Relaxed structures: ScZn2Ga2

In ScZn2Ga2, one Ga atom in 10 was replaced by Al, Si or Tl. All runs used one cell of 25 atoms, in which the atoms and the lattice relaxed.

ScZn2Ga2 (I4/mmm), relaxed in HSE06:
{"group": "I4/mmm", "cell": {"a": 3.964, "c": 10.969}, "sites": [["Ga", "4e", 0, 0, 0.3923], ["Sc", "2a", 0, 0, 0], ["Zn", "4d", 0, 0.5, 0.25]]}

ScZn2Ga2 (I4/mmm), relaxed in HSE12:
{"group": "I4/mmm", "cell": {"a": 3.96, "c": 10.958}, "sites": [["Ga", "4e", 0, 0, 0.3923], ["Sc", "2a", 0, 0, 0], ["Zn", "4d", 0, 0.5, 0.25]]}

Al substituting for Ga in ScZn2Ga2 (I4/mmm), 1 in 10, relaxed in r2SCAN:
{"group": "I4", "cell": {"a": 8.815, "c": 10.857}, "sites": [["Al", "2a", 0, 0, 0.9893], ["Ga", "2a", 0, 0, 0.208], ["Ga", "8c", 0.1006, 0.3012, 0.7084], ["Ga", "8c", 0.1009, 0.3002, 0.4914], ["Sc", "2a", 0, 0, 0.6024], ["Sc", "8c", 0.1008, 0.301, 0.1015], ["Zn", "4b", 0, 0.5, 0.3502], ["Zn", "8c", 0.0994, 0.8005, 0.3506], ["Zn", "8c", 0.1004, 0.7989, 0.8481]]}

Al substituting for Ga in ScZn2Ga2 (I4/mmm), 1 in 10, relaxed in PBEsol:
{"group": "I4", "cell": {"a": 8.746, "c": 10.825}, "sites": [["Al", "2a", 0, 0, 0.9896], ["Ga", "2a", 0, 0, 0.2078], ["Ga", "8c", 0.1007, 0.3013, 0.7082], ["Ga", "8c", 0.1011, 0.3003, 0.4917], ["Sc", "2a", 0, 0, 0.6022], ["Sc", "8c", 0.1008, 0.3013, 0.1017], ["Zn", "4b", 0, 0.5, 0.3502], ["Zn", "8c", 0.0993, 0.8005, 0.3506], ["Zn", "8c", 0.1004, 0.7988, 0.8478]]}

Al substituting for Ga in ScZn2Ga2 (I4/mmm), 1 in 10, relaxed in HSE06:
{"group": "I4", "cell": {"a": 8.867, "c": 10.989}, "sites": [["Al", "2a", 0, 0, 0.9906], ["Ga", "2a", 0, 0, 0.2071], ["Ga", "8c", 0.1006, 0.3011, 0.7076], ["Ga", "8c", 0.101, 0.3003, 0.4923], ["Sc", "2a", 0, 0, 0.6018], ["Sc", "8c", 0.1007, 0.301, 0.1014], ["Zn", "4b", 0, 0.5, 0.3501], ["Zn", "8c", 0.0994, 0.8004, 0.3505], ["Zn", "8c", 0.1003, 0.7991, 0.8482]]}

Al substituting for Ga in ScZn2Ga2 (I4/mmm), 1 in 10, relaxed in HSE12:
{"group": "I4", "cell": {"a": 8.859, "c": 10.979}, "sites": [["Al", "2a", 0, 0, 0.9907], ["Ga", "2a", 0, 0, 0.2071], ["Ga", "8c", 0.1006, 0.3011, 0.7075], ["Ga", "8c", 0.101, 0.3003, 0.4924], ["Sc", "2a", 0, 0, 0.6018], ["Sc", "8c", 0.1007, 0.3011, 0.1015], ["Zn", "4b", 0, 0.5, 0.3501], ["Zn", "8c", 0.0994, 0.8004, 0.3506], ["Zn", "8c", 0.1003, 0.7991, 0.8481]]}

Si substituting for Ga in ScZn2Ga2 (I4/mmm), 1 in 10, relaxed in r2SCAN:
{"group": "I4", "cell": {"a": 8.81, "c": 10.775}, "sites": [["Ga", "2a", 0, 0, 0.2084], ["Ga", "8c", 0.0988, 0.2985, 0.4911], ["Ga", "8c", 0.0988, 0.2985, 0.7095], ["Sc", "2a", 0, 0, 0.5977], ["Sc", "8c", 0.0973, 0.2974, 0.0978], ["Si", "2a", 0, 0, 0.9926], ["Zn", "4b", 0, 0.5, 0.3505], ["Zn", "8c", 0.0998, 0.8013, 0.8527], ["Zn", "8c", 0.1002, 0.7994, 0.3489]]}

Si substituting for Ga in ScZn2Ga2 (I4/mmm), 1 in 10, relaxed in PBEsol:
{"group": "I4", "cell": {"a": 8.741, "c": 10.745}, "sites": [["Ga", "2a", 0, 0, 0.2084], ["Ga", "8c", 0.0986, 0.2986, 0.4914], ["Ga", "8c", 0.0987, 0.2984, 0.7092], ["Sc", "2a", 0, 0, 0.5978], ["Sc", "8c", 0.0973, 0.2969, 0.0975], ["Si", "2a", 0, 0, 0.9931], ["Zn", "4b", 0, 0.5, 0.3504], ["Zn", "8c", 0.0998, 0.8013, 0.8529], ["Zn", "8c", 0.1003, 0.7995, 0.3489]]}

Si substituting for Ga in ScZn2Ga2 (I4/mmm), 1 in 10, relaxed in HSE06:
{"group": "I4", "cell": {"a": 8.86, "c": 10.904}, "sites": [["Ga", "2a", 0, 0, 0.2077], ["Ga", "8c", 0.0986, 0.2984, 0.492], ["Ga", "8c", 0.0987, 0.2983, 0.7087], ["Sc", "2a", 0, 0, 0.5976], ["Sc", "8c", 0.0969, 0.2968, 0.0974], ["Si", "2a", 0, 0, 0.9939], ["Zn", "4b", 0, 0.5, 0.3505], ["Zn", "8c", 0.1, 0.8011, 0.853], ["Zn", "8c", 0.1003, 0.7993, 0.3489]]}

Si substituting for Ga in ScZn2Ga2 (I4/mmm), 1 in 10, relaxed in HSE12:
{"group": "I4", "cell": {"a": 8.851, "c": 10.896}, "sites": [["Ga", "2a", 0, 0, 0.2076], ["Ga", "8c", 0.0986, 0.2984, 0.4921], ["Ga", "8c", 0.0986, 0.2982, 0.7086], ["Sc", "2a", 0, 0, 0.5975], ["Sc", "8c", 0.097, 0.2968, 0.0974], ["Si", "2a", 0, 0, 0.994], ["Zn", "4b", 0, 0.5, 0.3506], ["Zn", "8c", 0.1, 0.8011, 0.8529], ["Zn", "8c", 0.1003, 0.7993, 0.3489]]}

Tl substituting for Ga in ScZn2Ga2 (I4/mmm), 1 in 10, relaxed in r2SCAN:
{"group": "I4", "cell": {"a": 8.877, "c": 10.963}, "sites": [["Ga", "2a", 0, 0, 0.2204], ["Ga", "8c", 0.1025, 0.3027, 0.4916], ["Ga", "8c", 0.1032, 0.3052, 0.7068], ["Sc", "2a", 0, 0, 0.6025], ["Sc", "8c", 0.1039, 0.3058, 0.1059], ["Tl", "2a", 0, 0, 0.9883], ["Zn", "4b", 0, 0.5, 0.3509], ["Zn", "8c", 0.1003, 0.7974, 0.355], ["Zn", "8c", 0.1044, 0.7895, 0.8374]]}

Tl substituting for Ga in ScZn2Ga2 (I4/mmm), 1 in 10, relaxed in PBEsol:
{"group": "I4", "cell": {"a": 8.805, "c": 10.933}, "sites": [["Ga", "2a", 0, 0, 0.2202], ["Ga", "8c", 0.1034, 0.303, 0.4919], ["Ga", "8c", 0.1036, 0.306, 0.7066], ["Sc", "2a", 0, 0, 0.6025], ["Sc", "8c", 0.1039, 0.3059, 0.1058], ["Tl", "2a", 0, 0, 0.9888], ["Zn", "4b", 0, 0.5, 0.3512], ["Zn", "8c", 0.0999, 0.7972, 0.3554], ["Zn", "8c", 0.1041, 0.7901, 0.8368]]}

Tl substituting for Ga in ScZn2Ga2 (I4/mmm), 1 in 10, relaxed in HSE06:
{"group": "I4", "cell": {"a": 8.927, "c": 11.092}, "sites": [["Ga", "2a", 0, 0, 0.2191], ["Ga", "8c", 0.1031, 0.3029, 0.4924], ["Ga", "8c", 0.1033, 0.3053, 0.706], ["Sc", "2a", 0, 0, 0.6018], ["Sc", "8c", 0.104, 0.3058, 0.1056], ["Tl", "2a", 0, 0, 0.9899], ["Zn", "4b", 0, 0.5, 0.3509], ["Zn", "8c", 0.1, 0.7974, 0.3549], ["Zn", "8c", 0.1036, 0.7911, 0.8379]]}

Tl substituting for Ga in ScZn2Ga2 (I4/mmm), 1 in 10, relaxed in HSE12:
{"group": "I4", "cell": {"a": 8.919, "c": 11.081}, "sites": [["Ga", "2a", 0, 0, 0.2188], ["Ga", "8c", 0.1029, 0.3029, 0.4924], ["Ga", "8c", 0.1032, 0.3052, 0.7059], ["Sc", "2a", 0, 0, 0.6018], ["Sc", "8c", 0.104, 0.3057, 0.1056], ["Tl", "2a", 0, 0, 0.99], ["Zn", "4b", 0, 0.5, 0.3508], ["Zn", "8c", 0.1, 0.7974, 0.3547], ["Zn", "8c", 0.1035, 0.7912, 0.8382]]}
